Zn2SnGeAs4 (I-4)

The starting structure is a calculated one from the Open Quantum Materials Database.

HSE06: hybrid DFT (our DFT code), gave the structure
r2SCAN: meta-GGA DFT (our DFT code), relaxed for itself
SevenNet-0: machine-learned potential, relaxed for itself
r2SCAN+D3(BJ): meta-GGA DFT (our DFT code), relaxed for itself

Computing times, on virtual CPUs of a shared AMD EPYC server
Method | k-points | One run
HSE06 (our DFT code) | 6×6×6 | 62 s on 6 CPUs
r2SCAN (our DFT code) | 6×6×6 | 84 s on 1 CPU
r2SCAN+D3(BJ) (our DFT code) | 6×6×6 | 48 s on 1 CPU
HSEsol (our DFT code) | 3×3×3 | 64 s on 1 CPU
SevenNet-0 | n/a | under 1 s on 1 CPU
One run is the wall time to compute the 8-atom cell from scratch, at fixed geometry with those k-points, plus any analysis of its bands, orbitals and charges, which differs between methods. Semilocal runs correct the energies, forces and stresses of HSEsol (our DFT code) for a coarse k-mesh, and a single run's time leaves them out.

Property | HSE06 | r2SCAN | SevenNet-0 | r2SCAN+D3(BJ)
Band gap (eV) | 0.83 | 0.48 | n/a | 0.57
Formation energy (eV/atom) | −0.249 | −0.243 | −0.179 | −0.226
Volume per atom (Å³) | 24.13 | 23.90 | 24.90 | 23.52
Bulk modulus (GPa) | n/a | n/a | 52 | n/a
Harmonic-mean electron mass (m_e) | n/a | 0.032 | n/a | 0.038
Harmonic-mean hole mass (m_e) | n/a | 0.08 | n/a | 0.09

In HSE06 the gap is direct. Local-orbital PBEsol in the program CP2K disagrees on the band gap, giving 0.00 eV. PBEsol in our DFT code disagrees on the band gap, giving 0.03 eV.

At 0 K, PBEsol in our DFT code finds no imaginary vibration at the zone centre.

{"space_group": "I-4 (No. 82)", "abc_angstrom": [5.792, 5.792, 11.512], "angles": [90, 90, 90], "sites": [["Zn", "2a", 0, 0, 0], ["Zn", "2d", 0.5, 0, 0.25], ["Ge", "2c", 0, 0.5, 0.25], ["As", "8g", 0.2576, 0.2638, 0.3699], ["Sn", "2b", 0, 0, 0.5]]}

Zn has 4 As at 2.47 to 2.49 Å; Sn has 4 As at 2.61 Å; Ge has 4 As at 2.45 Å.